MgSc2SiO6 (R3)

This crystal was modelled from MgSc2SnO6 (R3) by replacing Sn by Si.

Our DFT code relaxed the cell in r2SCAN, with our DFT code's soft PAW datasets, plane waves to 500 eV, Gaussian smearing of 0.02 eV. That geometry also served for G0W0@HSE06 (VASP). A copy was also relaxed with PBEsol (our DFT code).

Computing times, on virtual CPUs of a shared AMD EPYC server
Method | k-points | One run
r2SCAN (our DFT code) | 6×6×6 | 47 s on 1 CPU
PBEsol (our DFT code) | 6×6×6 | 26 s on 1 CPU
r2SCAN+D3(BJ)-ATM (our DFT code) | 6×6×6 | 29 s on 1 CPU
MGGAC (VASP) | 6×6×6 | not given
HISS (our DFT code) | 3×3×3 | 38 s on 1 CPU
HSE06 (our DFT code) | 3×3×3 | 31 s on 1 CPU
G0W0@HSE06 (VASP) | 3×3×3 | not given
evGW0@r2SCAN (VASP) | 3×3×3 | not given
RPA@r2SCAN (VASP) | n/a | not given
G0W0+BSE (VASP) | 5×5×5 | not given
One run is the wall time to compute the 10-atom cell from scratch, at fixed geometry with those k-points, plus any analysis of its bands, orbitals and charges, which differs between methods. The time of a method with +BSE in its name includes its semilocal bands and screening, but not the run whose gap it borrows. The RPA's time for a cell covers about twenty starts of its program, on the primitive cell and several k-meshes, which count as one run.

The G0W0@HSE06 gap is rough, as its basis and k-mesh aren't fully converged.

data_MgSc2SiO6
_symmetry_space_group_name_H-M 'R3'
_symmetry_Int_Tables_number 146
_cell_length_a 5.091
_cell_length_b 5.091
_cell_length_c 13.315
_cell_angle_alpha 90
_cell_angle_beta 90
_cell_angle_gamma 120
loop_
_atom_site_label
_atom_site_fract_x
_atom_site_fract_y
_atom_site_fract_z
O1 0.0424 0.641 0.2636
O2 0.0594 0.3469 0.1072
Mg1 0 0 0.0004
Sc1 0 0 0.2179
Sc2 0 0 0.7214
Si1 0 0 0.5097

Mg has 6 O at 2.00 to 2.17 Å; Sc has 6 O at 2.04 to 2.20 Å; Si has 6 O at 1.78 to 1.84 Å.

Band gap (eV): r2SCAN gives 5.17, G0W0@HSE06 gives 7.93, PBEsol gives 4.64
Formation energy (eV/atom): r2SCAN gives −3.351, PBEsol gives −3.173
Volume per atom (Å³): r2SCAN gives 9.96, PBEsol gives 9.94
Mean static permittivity: r2SCAN gives 14.5, PBEsol gives 15.2
Bulk modulus (GPa): PBEsol gives 167
Harmonic-mean electron mass (m_e): r2SCAN gives 2.545, PBEsol gives 2.143

In r2SCAN the gap is nearly direct; the valence edge is mainly O p; the conduction edge is mainly Sc d. The self-consistent evGW0@r2SCAN in the program VASP gives a band gap of 7.88 eV. Excitons were added by the Bethe-Salpeter equation (G0W0+BSE, in VASP), on PBEsol bands moved rigidly to the gap of G0W0@HSE06. In tests, such excitons' binding energies lay up to 35% above those of published calculations. The ions are held still. In a polar crystal their screening weakens the real binding, at times severalfold if it is well under 1 eV. The equation's k-mesh and limited bands can put its refractive index 5% off, or 10% near the absorption edge. Too narrow a borrowed gap puts the excitons too low by as much, and an index too high. In G0W0+BSE, the lowest direct exciton's binding energy is 0.88 eV, the lowest bright exciton's energy is 7.08 eV and the mean refractive index at 589 nm is 1.94. The binding energy counts from the smallest direct gap, and that exciton is bright.

At 0 K, r2SCAN finds no imaginary vibration at the zone centre. The RPA's numerical error is about 5 meV per atom in a crystal with a clear gap and 15 in one without, or at times three times that, so it doesn't resolve smaller differences. In RPA@r2SCAN (VASP), at the r2SCAN geometry, this crystal's formation energy from the elements is −3.381 eV/atom.